Computed properties of Sr2HfSnO6 (C2/m)

This crystal was derived from Sr2ZrSnO6 (C2/m; itself made from SrSnO3 by substitution) by replacing Zr by Hf.

How was it computed?
VASP relaxed the cell in PBE, with PBE PAW potentials (O, Sr_sv, Sn_d, Hf_pv), a 520 eV cutoff, Gaussian smearing of 0.02 eV. A copy was also relaxed with the machine-learned potential SevenNet-0+D3(BJ).

Computing times, on virtual CPUs of a shared server
Method | k-points | One run
PBE (VASP) | 6×6×6 | 3 min on 2 CPUs
SevenNet-0+D3(BJ) | n/a | under 1 s on 1 CPU
One run is the wall time to compute the 10-atom cell from scratch, at fixed geometry with those k-points, plus any analysis of its bands, orbitals and charges, which differs between methods.

Where are the atoms?
Monoclinic, C2/m (No. 12), with a = 10.031 Å, b = 5.807 Å, c = 5.826 Å, β = 125.5°
O 8j (0.0397, 0.251, 0.289), 4i (0.7495, 0, 0.176)
Sr 4i (0.2504, 0, 0.259)
Hf 2b (0, 1/2, 0)
Sn 2c (0, 0, 1/2)

Sr has 5 O at 2.54 to 2.66 Å; Hf has 6 O at 2.08 Å; Sn has 6 O at 2.09 Å.

What does the calculation predict?
Property | PBE | SevenNet-0+D3(BJ)
Band gap (eV) | 3.83 | n/a
Formation energy (eV/atom) | −2.825 | −2.970
Volume per atom (Å³) | 13.82 | 13.59
Bulk modulus (GPa) | n/a | 153
Harmonic-mean electron mass (m_e) | 0.386 | n/a

In PBE the gap is indirect; the valence edge is mainly O p; the conduction edge is mainly Sn s, O s and O p.

What is known of its stability?
At 0 K, SevenNet-0+D3(BJ) finds it unstable, with imaginary vibration in a supercell of 80 atoms (down to 65i cm⁻¹).